Monoclinic IrBiSb from first principles

The starting structure is a calculated one, made by putting other elements into a structure from the Materials Project or the Crystallography Open Database and relaxing it with the learned potential PET-OMat.

Method
We optimised the atoms and lattice with plane-wave r2SCAN in our DFT code, keeping the symmetry. We then ran the hybrid HSE06 (our DFT code) on the result. For comparison we relaxed it with PBEsol (our DFT code) and the machine-learned potential PET-OMat-S.

Computing times, on virtual CPUs of a shared AMD EPYC server
Method | k-points | One run
r2SCAN (our DFT code) | 4×4×4 | 94 s on 1 CPU
r2SCAN (VASP) | 4×4×4 | not given
PBEsol (our DFT code) | 4×4×4 | 90 s on 1 CPU
SCAN+rVV10 (VASP) | 4×4×4 | not given
r2SCAN+D3(BJ)-ATM (our DFT code) | 4×4×4 | 2.9 min on 2 CPUs
HSE06 (our DFT code) | 3×3×3 | 70 s on 2 CPUs
sX-LDA (VASP) | 2×2×2 | not given
HSE06 (VASP) | 2×2×2 | not given
PET-OMat-S | n/a | under 1 s on 1 CPU
One run is the wall time to compute the 12-atom cell from scratch, at fixed geometry with those k-points, plus any analysis of its bands, orbitals and charges, which differs between methods. Semilocal runs correct the energies, forces and stresses of HSE06 (our DFT code) for a coarse k-mesh, and a single run's time leaves them out.

Spin-orbit coupling is left out of the properties listed below, though the crystal holds Bi, Ir and Sb. The HSE06 k-mesh is coarse, which can put its gap about 0.1 eV off.

Structure
The crystal is monoclinic (P21/c). Its primitive cell in extended XYZ format, in Å:
12
Lattice="0 -6.715 0 6.8046 0 0.016 -2.9158 0 6.2284" pbc="T T T"
Sb 0.081 -2.424 2.041
Sb 3.808 -4.291 4.203
Sb 5.266 -5.782 1.089
Sb -1.377 -0.934 5.156
Ir -0.578 -3.308 4.408
Ir 4.467 -3.407 1.836
Ir 3.009 -6.665 4.951
Ir 0.88 -0.05 1.294
Bi 0.564 -5.8 3.904
Bi 3.325 -0.915 2.34
Bi 1.867 -2.443 5.454
Bi 2.022 -4.272 0.79

Properties
Band gap (eV): r2SCAN gives 0.07, HSE06 gives 0.23, PBEsol gives 0.00
Formation energy (eV/atom): r2SCAN gives −0.259, PBEsol gives −0.208, PET-OMat-S gives −0.191
Volume per atom (Å³): r2SCAN gives 23.74, PBEsol gives 23.30, PET-OMat-S gives 24.24
Bulk modulus (GPa): PBEsol gives 117, PET-OMat-S gives 103
Shear modulus (GPa): PBEsol gives 64, PET-OMat-S gives 49
Debye temperature from elasticity (K): PBEsol gives 263, PET-OMat-S gives 232

Stability
At 0 K, PBEsol finds no imaginary vibration at the zone centre.